Relaxed structures: SrIr2B2

Superlattices of SrIr2B2 and SrRh2B2 were built with (100) interfaces. Each has n planes of Ir and then n of Rh, and n was varied. Each stands free: its atoms and lattice relaxed, so the two kinds of layer share one in-plane lattice. The two pure crystals are given unstrained, in the same structure.

SrIrRhB2 (F222), 1 + 1 superlattice, relaxed in PBEsol (GPAW):
{"group": "F222", "cell": {"a": 6.028, "b": 9.361, "c": 10.629}, "sites": [["B", "8f", 0, 0.1712, 0], ["B", "8i", 0.25, 0.0728, 0.25], ["Ir", "8g", 0, 0, 0.1308], ["Rh", "8h", 0.25, 0.25, 0.1199], ["Sr", "4b", 0, 0, 0.5], ["Sr", "4d", 0.25, 0.25, 0.75]]}

SrIrRhB2 (P2/c), 2 + 2 superlattice, relaxed in PBEsol (GPAW):
{"group": "P2/c", "cell": {"a": 7.069, "b": 6.039, "c": 7.077, "beta": 97.24}, "sites": [["B", "4g", 0.1744, 0.377, 0.4229], ["B", "4g", 0.3255, 0.1265, 0.0749], ["Ir", "4g", 0.1317, 0.3746, 0.1192], ["Rh", "4g", 0.3705, 0.1244, 0.3804], ["Sr", "2e", 0, 0.1213, 0.75], ["Sr", "2f", 0.5, 0.3711, 0.75]]}

SrRh2B2 (Fddd), relaxed in r2SCAN (VASP):
{"group": "Fddd", "origin": 2, "cell": {"a": 6.039, "b": 9.405, "c": 10.644}, "sites": [["B", "16f", 0.125, 0.2968, 0.125], ["Rh", "16g", 0.125, 0.125, 0.2557], ["Sr", "8b", 0.125, 0.125, 0.625]]}

SrRh2B2 (Fddd), relaxed in PBEsol (GPAW):
{"group": "Fddd", "origin": 2, "cell": {"a": 6.007, "b": 9.35, "c": 10.601}, "sites": [["B", "16f", 0.125, 0.2979, 0.125], ["Rh", "16g", 0.125, 0.125, 0.2554], ["Sr", "8b", 0.125, 0.125, 0.625]]}
